Relaxed structures: YNbO4

In YNbO4, every Y atom was replaced by Al, Sc, La or Lu. Each began in the structure of YNbO4, and the atoms and the lattice relaxed within its symmetry.

YNbO4 (P-4m2), unstable to distortion according to a learned potential, relaxed in PBEsol (VASP):
{"group": "P-4m2", "cell": {"a": 3.555, "c": 5.346}, "sites": [["Nb", "1c", 0.5, 0.5, 0.5], ["O", "2g", 0, 0.5, 0.2309], ["O", "2g", 0, 0.5, 0.6765], ["Y", "1a", 0, 0, 0]]}

LuNbO4 (P-4m2), unstable to distortion according to a learned potential, relaxed in PBEsol (VASP):
{"group": "P-4m2", "cell": {"a": 3.526, "c": 5.236}, "sites": [["Lu", "1a", 0, 0, 0], ["Nb", "1c", 0.5, 0.5, 0.5], ["O", "2g", 0, 0.5, 0.2235], ["O", "2g", 0, 0.5, 0.681]]}

LaNbO4 (P-4m2), held on the lattice of YNbO4, relaxed in PBEsol (VASP):
{"group": "P-4m2", "cell": {"a": 3.555, "c": 5.346}, "sites": [["La", "1a", 0, 0, 0], ["Nb", "1c", 0.5, 0.5, 0.5], ["O", "2g", 0, 0.5, 0.263], ["O", "2g", 0, 0.5, 0.6903]]}
